Relaxed structures: CuIn

The crystal structure of CuIn was changed from Imma to CuPt type or CsCl type. The composition was held, and the atoms and the lattice relaxed within each structure's symmetry.

CuIn (Imma), unstable to distortion according to a learned potential, relaxed in r2SCAN (VASP):
{"group": "Imma", "cell": {"a": 2.929, "b": 4.39, "c": 11.011}, "sites": [["Cu", "4e", 0, 0.25, 0.6563], ["In", "4e", 0, 0.25, 0.1058]]}

CuIn (R-3m), unstable to distortion according to a learned potential, relaxed in r2SCAN (VASP):
{"group": "R-3m", "cell": {"a": 3.133, "c": 12.565}, "sites": [["Cu", "3b", 0, 0, 0.5], ["In", "3a", 0, 0, 0]]}

CuIn (Pm-3m), unstable to distortion according to a learned potential, relaxed in r2SCAN (VASP):
{"group": "Pm-3m", "cell": {"a": 3.241}, "sites": [["Cu", "1b", 0.5, 0.5, 0.5], ["In", "1a", 0, 0, 0]]}
